Relaxed structures: SrBe2PAs

In SrBe2PAs, every Be atom was replaced by Mg or Fe. Each began in the structure of SrBe2PAs, and the atoms and the lattice relaxed within its symmetry.

SrBe2PAs (I4mm), relaxed in LDA (GPAW):
{"group": "I4mm", "cell": {"a": 3.672, "c": 12.402}, "sites": [["As", "2a", 0, 0, 0.6486], ["Be", "4b", 0, 0.5, 0.2578], ["P", "2a", 0, 0, 0.3579], ["Sr", "2a", 0, 0, 0.9999]]}

SrMg2PAs (I4mm), unstable to distortion according to a learned potential, relaxed in PBEsol (VASP):
{"group": "I4mm", "cell": {"a": 4.18, "c": 13.107}, "sites": [["As", "2a", 0, 0, 0.6319], ["Mg", "4b", 0, 0.5, 0.2571], ["P", "2a", 0, 0, 0.3725], ["Sr", "2a", 0, 0, 0.0033]]}

SrMg2PAs (I4mm), unstable to distortion according to a learned potential, relaxed in LDA (GPAW):
{"group": "I4mm", "cell": {"a": 4.13, "c": 12.958}, "sites": [["As", "2a", 0, 0, 0.6317], ["Mg", "4b", 0, 0.5, 0.257], ["P", "2a", 0, 0, 0.373], ["Sr", "2a", 0, 0, 0.0032]]}

SrFe2PAs (I4mm), relaxed in PBEsol (VASP):
{"group": "I4mm", "cell": {"a": 3.842, "c": 11.26}, "sites": [["As", "2a", 0, 0, 0.6494], ["Fe", "4b", 0, 0.5, 0.2606], ["P", "2a", 0, 0, 0.3504], ["Sr", "2a", 0, 0, 0.0009]]}

SrFe2PAs (I4mm), relaxed in LDA (GPAW):
{"group": "I4mm", "cell": {"a": 3.812, "c": 11.129}, "sites": [["As", "2a", 0, 0, 0.6486], ["Fe", "4b", 0, 0.5, 0.2606], ["P", "2a", 0, 0, 0.351], ["Sr", "2a", 0, 0, 0.0012]]}

SrFe2PAs (I4mm), relaxed in TM (VASP):
{"group": "I4mm", "cell": {"a": 3.841, "c": 11.319}, "sites": [["As", "2a", 0, 0, 0.6491], ["Fe", "4b", 0, 0.5, 0.2605], ["P", "2a", 0, 0, 0.3508], ["Sr", "2a", 0, 0, 0.001]]}
